Relaxed structures: FePtNi2

Biaxial strain was applied to FePtNi2 in the (010) plane. Positive strain is tensile. The atoms and the rest of the lattice relaxed, so that the only stress is the imposed one.

FePtNi2 (P2/m), +0.75% biaxial strain in the (010) plane, spin-polarized, relaxed in PBEsol (VASP):
{"group": "P2/m", "cell": {"a": 5.182, "b": 3.59, "c": 8.138, "beta": 107.35}, "sites": [["Fe", "1d", 0.5, 0, 0], ["Fe", "2m", 0.1593, 0, 0.3184], ["Ni", "1a", 0, 0, 0], ["Ni", "1h", 0.5, 0.5, 0.5], ["Ni", "2n", 0.1666, 0.5, 0.8424], ["Ni", "2n", 0.3163, 0.5, 0.1563], ["Pt", "1f", 0, 0.5, 0.5], ["Pt", "2m", 0.3531, 0, 0.6778]]}

FePtNi2 (P2/m), +1.5% biaxial strain in the (010) plane, spin-polarized, relaxed in PBEsol (VASP):
{"group": "P2/m", "cell": {"a": 5.22, "b": 3.554, "c": 8.198, "beta": 107.35}, "sites": [["Fe", "1d", 0.5, 0, 0], ["Fe", "2m", 0.1606, 0, 0.3185], ["Ni", "1a", 0, 0, 0], ["Ni", "1h", 0.5, 0.5, 0.5], ["Ni", "2n", 0.165, 0.5, 0.8421], ["Ni", "2n", 0.3154, 0.5, 0.1552], ["Pt", "1f", 0, 0.5, 0.5], ["Pt", "2m", 0.3536, 0, 0.6787]]}

FePtNi2 (P2/m), +2.25% biaxial strain in the (010) plane, spin-polarized, relaxed in PBEsol (VASP):
{"group": "P2/m", "cell": {"a": 5.259, "b": 3.518, "c": 8.259, "beta": 107.35}, "sites": [["Fe", "1d", 0.5, 0, 0], ["Fe", "2m", 0.1618, 0, 0.3185], ["Ni", "1a", 0, 0, 0], ["Ni", "1h", 0.5, 0.5, 0.5], ["Ni", "2n", 0.1635, 0.5, 0.8418], ["Ni", "2n", 0.3143, 0.5, 0.1541], ["Pt", "1f", 0, 0.5, 0.5], ["Pt", "2m", 0.3542, 0, 0.6797]]}

FePtNi2 (P2/m), +2.25% biaxial strain in the (010) plane, other dimensions held, spin-polarized, relaxed in PBEsol (VASP):
{"group": "P2/m", "cell": {"a": 5.259, "b": 3.625, "c": 8.259, "beta": 107.35}, "sites": [["Fe", "1d", 0.5, 0, 0], ["Fe", "2m", 0.1603, 0, 0.3189], ["Ni", "1a", 0, 0, 0], ["Ni", "1h", 0.5, 0.5, 0.5], ["Ni", "2n", 0.1657, 0.5, 0.8416], ["Ni", "2n", 0.3168, 0.5, 0.1561], ["Pt", "1f", 0, 0.5, 0.5], ["Pt", "2m", 0.3531, 0, 0.6782]]}
